Relaxed structures: Cs2SrZn2S4

In Cs2SrZn2S4, every Zn atom was replaced by Mg or Cd. Each began in the structure of Cs2SrZn2S4, and the atoms and the lattice relaxed within its symmetry.

Cs2SrZn2S4 (C2/m), relaxed in r2SCAN (our DFT code):
{"group": "C2/m", "cell": {"a": 15.923, "b": 4.121, "c": 8.221, "beta": 109.89}, "sites": [["Cs", "4i", 0.1301, 0, 0.5426], ["S", "4i", 0.0314, 0.5, 0.7715], ["S", "4i", 0.2055, 0, 0.1424], ["Sr", "2a", 0, 0, 0], ["Zn", "4i", 0.1723, 0.5, 0.9677]]}

Cs2SrZn2S4 (C2/m), relaxed in WC (SIESTA):
{"group": "C2/m", "cell": {"a": 15.775, "b": 4.084, "c": 8.039, "beta": 109.81}, "sites": [["Cs", "4i", 0.1297, 0, 0.5464], ["S", "4i", 0.0294, 0.5, 0.7658], ["S", "4i", 0.2057, 0, 0.1504], ["Sr", "2a", 0, 0, 0], ["Zn", "4i", 0.1728, 0.5, 0.9701]]}

Cs2SrMg2S4 (C2/m), relaxed in PBEsol (our DFT code):
{"group": "C2/m", "cell": {"a": 16.131, "b": 4.218, "c": 8.06, "beta": 109.11}, "sites": [["Cs", "4i", 0.1246, 0, 0.5356], ["Mg", "4i", 0.1732, 0.5, 0.9749], ["S", "4i", 0.0278, 0.5, 0.7702], ["S", "4i", 0.2046, 0, 0.1516], ["Sr", "2a", 0, 0, 0]]}

Cs2SrMg2S4 (C2/m), relaxed in WC (SIESTA):
{"group": "C2/m", "cell": {"a": 16.181, "b": 4.236, "c": 8.033, "beta": 108.92}, "sites": [["Cs", "4i", 0.1249, 0, 0.5377], ["Mg", "4i", 0.1728, 0.5, 0.9754], ["S", "4i", 0.0268, 0.5, 0.7677], ["S", "4i", 0.2048, 0, 0.155], ["Sr", "2a", 0, 0, 0]]}

Cs2SrCd2S4 (C2/m), relaxed in PBEsol (our DFT code):
{"group": "C2/m", "cell": {"a": 16.172, "b": 4.257, "c": 8.104, "beta": 108.94}, "sites": [["Cd", "4i", 0.1699, 0.5, 0.975], ["Cs", "4i", 0.126, 0, 0.5443], ["S", "4i", 0.0211, 0.5, 0.7644], ["S", "4i", 0.2047, 0, 0.1665], ["Sr", "2a", 0, 0, 0]]}

Cs2SrCd2S4 (C2/m), relaxed in WC (SIESTA):
{"group": "C2/m", "cell": {"a": 16.186, "b": 4.267, "c": 8.068, "beta": 108.72}, "sites": [["Cd", "4i", 0.1696, 0.5, 0.9754], ["Cs", "4i", 0.1264, 0, 0.547], ["S", "4i", 0.0204, 0.5, 0.7618], ["S", "4i", 0.2047, 0, 0.1695], ["Sr", "2a", 0, 0, 0]]}

Cs2SrCd2S4 (C2/m), held on the lattice of Cs2SrZn2S4, relaxed in r2SCAN (our DFT code):
{"group": "C2/m", "cell": {"a": 15.924, "b": 4.121, "c": 8.22, "beta": 109.88}, "sites": [["Cd", "4i", 0.1698, 0.5, 0.9709], ["Cs", "4i", 0.1285, 0, 0.5407], ["S", "4i", 0.0185, 0.5, 0.7601], ["S", "4i", 0.2049, 0, 0.1708], ["Sr", "2a", 0, 0, 0]]}

Cs2SrCd2S4 (C2/m), held on the lattice of Cs2SrZn2S4, relaxed in PBEsol (our DFT code):
{"group": "C2/m", "cell": {"a": 15.735, "b": 4.066, "c": 8.09, "beta": 110.03}, "sites": [["Cd", "4i", 0.1701, 0.5, 0.9717], ["Cs", "4i", 0.1278, 0, 0.5426], ["S", "4i", 0.0179, 0.5, 0.7572], ["S", "4i", 0.2053, 0, 0.1748], ["Sr", "2a", 0, 0, 0]]}

Cs2SrCd2S4 (C2/m), held on the lattice of Cs2SrZn2S4, relaxed in WC (SIESTA):
{"group": "C2/m", "cell": {"a": 15.777, "b": 4.084, "c": 8.039, "beta": 109.79}, "sites": [["Cd", "4i", 0.1698, 0.5, 0.9723], ["Cs", "4i", 0.1278, 0, 0.5448], ["S", "4i", 0.0173, 0.5, 0.7549], ["S", "4i", 0.2053, 0, 0.1777], ["Sr", "2a", 0, 0, 0]]}
